Relaxed structures: GeSi7

In GeSi7, one Ge atom in 4 was replaced by Ga, As or Bi. All runs used one cell of 32 atoms, in which the atoms and the lattice relaxed.

Ga substituting for Ge in GeSi7 (Amm2), 1 in 4, relaxed in PBEsol (GPAW):
{"group": "Cmm2", "cell": {"a": 7.697, "b": 15.506, "c": 10.982}, "sites": [["Ga", "2a", 0, 0, 0.1204], ["Ge", "2b", 0, 0.5, 0.1239], ["Ge", "4e", 0, 0.2488, 0.625], ["Si", "2a", 0, 0, 0.6248], ["Si", "2b", 0, 0.5, 0.6254], ["Si", "4c", 0.25, 0.25, 0.2494], ["Si", "4c", 0.25, 0.25, 0.7526], ["Si", "4d", 0.2493, 0, 0.2562], ["Si", "4d", 0.2497, 0, 0.7508], ["Si", "4e", 0, 0.1232, 0.4984], ["Si", "4e", 0, 0.1275, 0.9982], ["Si", "4e", 0, 0.2504, 0.1237], ["Si", "4e", 0, 0.3737, 0.9987], ["Si", "4e", 0, 0.3756, 0.5008], ["Si", "8f", 0.2485, 0.3747, 0.3751], ["Si", "8f", 0.2495, 0.1256, 0.8744]]}

As substituting for Ge in GeSi7 (Amm2), 1 in 4, relaxed in PBEsol (GPAW):
{"group": "Cmm2", "cell": {"a": 7.736, "b": 15.448, "c": 10.91}, "sites": [["As", "2a", 0, 0, 0.1254], ["Ge", "2b", 0, 0.5, 0.1223], ["Ge", "4e", 0, 0.251, 0.6252], ["Si", "2a", 0, 0, 0.6253], ["Si", "2b", 0, 0.5, 0.6245], ["Si", "4c", 0.25, 0.25, 0.2501], ["Si", "4c", 0.25, 0.25, 0.7538], ["Si", "4d", 0.2459, 0.5, 0.2552], ["Si", "4d", 0.2496, 0.5, 0.7492], ["Si", "4e", 0, 0.1237, 0.4996], ["Si", "4e", 0, 0.1282, 0.9968], ["Si", "4e", 0, 0.2499, 0.1264], ["Si", "4e", 0, 0.3723, 0.9977], ["Si", "4e", 0, 0.3775, 0.497], ["Si", "8f", 0.2484, 0.1256, 0.3754], ["Si", "8f", 0.2491, 0.3756, 0.8748]]}

Bi substituting for Ge in GeSi7 (Amm2), 1 in 4, relaxed in PBEsol (GPAW):
{"group": "Cmm2", "cell": {"a": 7.784, "b": 15.558, "c": 10.986}, "sites": [["Bi", "2a", 0, 0, 0.125], ["Ge", "2b", 0, 0.5, 0.1222], ["Ge", "4e", 0, 0.2477, 0.6251], ["Si", "2a", 0, 0, 0.6247], ["Si", "2b", 0, 0.5, 0.6253], ["Si", "4c", 0.25, 0.25, 0.2498], ["Si", "4c", 0.25, 0.25, 0.7507], ["Si", "4d", 0.2273, 0.5, 0.2659], ["Si", "4d", 0.2499, 0, 0.7491], ["Si", "4e", 0, 0.1225, 0.4979], ["Si", "4e", 0, 0.1386, 0.9856], ["Si", "4e", 0, 0.2522, 0.1261], ["Si", "4e", 0, 0.3736, 0.9983], ["Si", "4e", 0, 0.375, 0.5022], ["Si", "8f", 0.2458, 0.3742, 0.8717], ["Si", "8f", 0.2476, 0.3729, 0.3785]]}
